Relaxed structures from a DFT study of interstitial F in InN (P63mc)

They can include metastable forms and reference structures, such as a clean host or a free molecule. Learned potentials proposed many of the starting structures, and made any amorphous part.

A periodic cell (FIn36N36, charge -1), relaxed in DD-RSH-CAM:
73
Lattice="10.6423 0 0 5.3212 9.2165 0 0 0 11.4437" pbc="T T T"
In 10.648 2.009 0.01
In 7.065 8.214 0.009
In 14.233 8.216 0.005
F 0.006 0.001 0.901
N 3.544 2.042 2.155
N 7.101 2.042 2.155
N 10.643 2.136 2.222
N 5.322 5.123 2.155
N 8.872 5.119 2.165
N 12.416 5.119 2.164
N 7.174 8.143 2.221
N 14.116 8.146 2.217
N 10.644 8.188 2.164
In 1.75 1.007 2.824
In 5.322 1.018 2.837
In 8.895 1.008 2.823
In 3.546 4.095 2.837
In 7.1 4.096 2.837
In 5.323 7.195 2.822
In 10.644 4.128 2.882
In 8.9 7.149 2.882
In 12.39 7.15 2.88
N 1.783 1.027 5.012
N 5.329 1.022 5.012
N 8.877 1.027 5.011
N 3.551 4.101 5.012
N 7.108 4.101 5.011
N 5.329 7.172 5.011
N 10.65 4.116 5.055
N 8.891 7.163 5.054
N 12.41 7.163 5.053
In 3.555 2.051 5.693
In 7.103 2.051 5.692
In 10.65 2.053 5.692
In 5.329 5.124 5.691
In 8.874 5.122 5.736
In 12.426 5.122 5.735
In 7.105 8.195 5.692
In 10.651 8.198 5.735
In 14.196 8.194 5.692
N 3.557 2.05 7.859
N 10.643 2.046 7.863
N 7.086 2.05 7.858
N 5.322 5.105 7.858
N 8.869 5.117 7.902
N 12.417 5.116 7.902
N 7.097 8.188 7.863
N 10.643 8.189 7.902
N 14.188 8.188 7.862
In 1.781 1.025 8.552
In 5.322 1.026 8.572
In 8.861 1.025 8.55
In 3.552 4.09 8.572
In 7.091 4.091 8.573
In 10.643 4.082 8.589
In 5.321 7.156 8.55
In 8.86 7.171 8.589
In 12.425 7.17 8.588
N 5.329 1.025 10.741
N 1.825 1.051 10.692
N 8.831 1.052 10.689
N 3.554 4.099 10.741
N 7.104 4.099 10.741
N 5.328 7.118 10.688
N 10.65 4.088 10.754
N 8.868 7.175 10.754
N 12.43 7.174 10.754
In 3.558 2.052 11.421
In 7.099 2.052 11.421
In 5.328 5.12 11.421
In 8.879 5.124 11.437
In 12.421 5.124 11.437
In 10.649 8.192 11.437

A periodic cell (FIn36N36, net moment 1 μB), relaxed in DD-RSH-CAM:
73
Lattice="10.6423 0 0 5.3212 9.2165 0 0 0 11.4437" pbc="T T T"
In 10.651 2.014 0.013
In 7.072 8.214 0.011
In 14.233 8.216 0.002
F 0.007 0.001 0.916
N 3.546 2.044 2.149
N 7.101 2.044 2.15
N 10.646 2.144 2.221
N 5.324 5.124 2.15
N 8.874 5.12 2.165
N 12.418 5.12 2.163
N 7.184 8.143 2.219
N 14.113 8.146 2.21
N 10.646 8.19 2.163
In 1.746 1.005 2.829
In 5.32 1.017 2.845
In 8.89 1.006 2.828
In 3.544 4.094 2.845
In 7.097 4.095 2.845
In 5.32 7.192 2.827
In 10.641 4.129 2.891
In 8.899 7.144 2.891
In 12.387 7.147 2.887
N 1.781 1.026 5.01
N 5.329 1.022 5.012
N 8.877 1.026 5.008
N 3.551 4.101 5.012
N 7.108 4.102 5.012
N 5.329 7.172 5.008
N 10.651 4.116 5.055
N 8.891 7.163 5.055
N 12.411 7.163 5.051
In 3.556 2.052 5.694
In 7.104 2.052 5.693
In 10.652 2.054 5.695
In 5.331 5.125 5.693
In 8.875 5.123 5.738
In 12.428 5.123 5.736
In 7.106 8.196 5.696
In 10.652 8.2 5.736
In 14.199 8.196 5.696
N 3.555 2.049 7.86
N 7.084 2.049 7.859
N 10.642 2.045 7.865
N 5.321 5.104 7.858
N 8.868 5.116 7.903
N 12.416 5.115 7.901
N 7.096 8.187 7.865
N 10.642 8.189 7.9
N 14.187 8.187 7.864
In 1.779 1.023 8.547
In 8.859 1.024 8.545
In 5.32 7.154 8.545
In 5.32 1.024 8.565
In 3.551 4.09 8.566
In 7.09 4.09 8.568
In 10.641 4.082 8.584
In 8.859 7.169 8.584
In 12.423 7.168 8.581
N 5.328 1.024 10.738
N 1.825 1.05 10.691
N 8.829 1.051 10.687
N 3.553 4.098 10.739
N 7.104 4.099 10.74
N 5.328 7.116 10.686
N 10.65 4.09 10.752
N 8.87 7.174 10.752
N 12.428 7.173 10.75
In 3.562 2.055 11.421
In 7.1 2.056 11.42
In 5.332 5.119 11.42
In 8.88 5.125 11.439
In 12.422 5.125 11.437
In 10.652 8.193 11.437
